Crystal record: AgCu2Sn (Ama2)

The starting structure is that of Cu3Sn (P6_3/mmc), with 1/3 of the Cu replaced by Ag in one ordered arrangement.

VASP relaxed the cell in PBE, with PBE PAW potentials (Cu, Ag, Sn_d), a 500 eV cutoff, Gaussian smearing of 0.1 eV. A copy was also relaxed with the machine-learned potential PET-OMat-S.

Computing times, on virtual CPUs of a shared server
Method | k-points | One run
PBE (VASP) | 9×8×8 | 3.3 min on 4 CPUs
PET-OMat-S | n/a | under 1 s on 1 CPU
One run is the wall time to compute the 8-atom cell from scratch, at fixed geometry with those k-points, plus any analysis of its bands, orbitals and charges, which differs between methods.

The density of states is a broadened average over interpolated bands, and can be 20% or more from the value at the Fermi level itself.

The crystal is orthorhombic, Ama2 (No. 40), with a = 4.450 Å, b = 10.164 Å, c = 5.797 Å. Its sites are Cu 4b (3/4, 0.1568, 0.016), 4b (1/4, 0.0729, 0.234); Ag 4b (1/4, 0.0841, 0.761); Sn 4b (3/4, 0.1692, 0.489).

Method | Formation energy (eV/atom) | Volume per atom (Å³) | Bulk modulus (GPa) | Density of states at E_F (states/eV per atom)
PBE | 0.054 | 16.38 | n/a | 0.28
PET-OMat-S | 0.046 | 16.28 | 91 | n/a

It has no band gap in PBE.

At 0 K, PET-OMat-S finds no imaginary vibration in a supercell of 64 atoms. In PBE it is unstable against its elements.